Relaxed structures: ZnSiAs2

The amount of Ga in ZnSiAs2 was varied, by putting it in place of one Zn atom in cells of 52, 28 and 16 atoms. In each cell the atoms and the lattice relaxed.

Ga substituting for Zn in ZnSiAs2 (R3m), 7.69% Ga, relaxed in PBE:
{"group": "R3", "cell": {"a": 14.471, "c": 19.452}, "sites": [["As", "3a", 0, 0, 0.3734], ["As", "3a", 0, 0, 0.8749], ["As", "9b", 0.0245, 0.5892, 0.5422], ["As", "9b", 0.0252, 0.5906, 0.0398], ["As", "9b", 0.0514, 0.1798, 0.2099], ["As", "9b", 0.0519, 0.1795, 0.707], ["As", "9b", 0.1023, 0.36, 0.0401], ["As", "9b", 0.1023, 0.3579, 0.5426], ["As", "9b", 0.1793, 0.128, 0.543], ["As", "9b", 0.1815, 0.1299, 0.0399], ["Ga", "3a", 0, 0, 0.0083], ["Si", "3a", 0, 0, 0.4923], ["Si", "9b", 0.0265, 0.5905, 0.1587], ["Si", "9b", 0.0517, 0.1819, 0.826], ["Si", "9b", 0.1032, 0.3596, 0.159], ["Si", "9b", 0.1779, 0.1272, 0.1603], ["Zn", "9b", 0.024, 0.587, 0.6737], ["Zn", "9b", 0.0526, 0.1796, 0.3422], ["Zn", "9b", 0.1008, 0.358, 0.6741], ["Zn", "9b", 0.1797, 0.1276, 0.675]]}

Ga substituting for Zn in ZnSiAs2 (R3m), 14.3% Ga, relaxed in PBE:
{"group": "R3", "cell": {"a": 10.645, "c": 19.412}, "sites": [["As", "3a", 0, 0, 0.3727], ["As", "3a", 0, 0, 0.875], ["As", "9b", 0.0465, 0.8096, 0.542], ["As", "9b", 0.048, 0.8075, 0.04], ["As", "9b", 0.1421, 0.4287, 0.8761], ["As", "9b", 0.1452, 0.4286, 0.3737], ["Ga", "3a", 0, 0, 0.0087], ["Si", "3a", 0, 0, 0.4919], ["Si", "9b", 0.0469, 0.8103, 0.1605], ["Si", "9b", 0.1414, 0.4258, 0.493], ["Zn", "9b", 0.0502, 0.813, 0.6739], ["Zn", "9b", 0.1412, 0.4296, 0.0081]]}

Ga substituting for Zn in ZnSiAs2 (R3m), 25% Ga, relaxed in PBE:
{"group": "R3m", "cell": {"a": 8.084, "c": 19.34}, "sites": [["As", "3a", 0, 0, 0.3738], ["As", "3a", 0, 0, 0.8729], ["As", "9b", 0.0045, 0.5022, 0.3735], ["As", "9b", 0.1668, 0.3335, 0.2088], ["Ga", "3a", 0, 0, 0.0079], ["Si", "3a", 0, 0, 0.4934], ["Si", "9b", 0.1696, 0.3392, 0.8282], ["Zn", "9b", 0.0052, 0.5026, 0.0069]]}
